Relaxed structures: LiBr

In LiBr, every Li atom was replaced by Na, K or Ag. Each began in the structure of LiBr, and the atoms and the lattice relaxed within its symmetry.

LiBr (P42/mnm), relaxed in PBEsol (our DFT code):
{"group": "P4_2/mnm", "cell": {"a": 6.973, "c": 4.2}, "sites": [["Br", "4g", 0.1928, 0.8072, 0], ["Li", "4f", 0.1698, 0.1698, 0]]}

LiBr (P42/mnm), relaxed in BLYP (VASP):
{"group": "P4_2/mnm", "cell": {"a": 7.236, "c": 4.26}, "sites": [["Br", "4g", 0.1905, 0.8095, 0], ["Li", "4f", 0.1692, 0.1692, 0]]}

LiBr (P42/mnm), relaxed in r2SCAN (our DFT code):
{"group": "P4_2/mnm", "cell": {"a": 7.019, "c": 4.224}, "sites": [["Br", "4g", 0.1934, 0.8066, 0], ["Li", "4f", 0.1693, 0.1693, 0]]}

LiBr (P42/mnm), relaxed in optB88-vdW (CP2K):
{"group": "P4_2/mnm", "cell": {"a": 6.939, "c": 4.265}, "sites": [["Br", "4g", 0.1964, 0.8036, 0], ["Li", "4f", 0.1697, 0.1697, 0]]}

NaBr (P42/mnm), relaxed in PBEsol (our DFT code):
{"group": "P4_2/mnm", "cell": {"a": 7.796, "c": 4.783}, "sites": [["Br", "4g", 0.1882, 0.8118, 0], ["Na", "4f", 0.1771, 0.1771, 0]]}

NaBr (P42/mnm), relaxed in r2SCAN (our DFT code):
{"group": "P4_2/mnm", "cell": {"a": 7.735, "c": 4.843}, "sites": [["Br", "4g", 0.1914, 0.8086, 0], ["Na", "4f", 0.1771, 0.1771, 0]]}

KBr (P42/mnm), unstable to distortion according to a learned potential, relaxed in PBEsol (our DFT code):
{"group": "P4_2/mnm", "cell": {"a": 8.641, "c": 5.417}, "sites": [["Br", "4g", 0.1852, 0.8148, 0], ["K", "4f", 0.1824, 0.1824, 0]]}

AgBr (P42/mnm), relaxed in PBEsol (our DFT code):
{"group": "P4_2/mnm", "cell": {"a": 7.421, "c": 4.411}, "sites": [["Ag", "4f", 0.1768, 0.1768, 0], ["Br", "4g", 0.1874, 0.8126, 0]]}

AgBr (P42/mnm), relaxed in BLYP (VASP):
{"group": "P4_2/mnm", "cell": {"a": 7.878, "c": 4.593}, "sites": [["Ag", "4f", 0.1787, 0.1787, 0], ["Br", "4g", 0.1837, 0.8163, 0]]}

AgBr (P42/mnm), relaxed in r2SCAN (our DFT code):
{"group": "P4_2/mnm", "cell": {"a": 7.389, "c": 4.624}, "sites": [["Ag", "4f", 0.1746, 0.1746, 0], ["Br", "4g", 0.1979, 0.8021, 0]]}
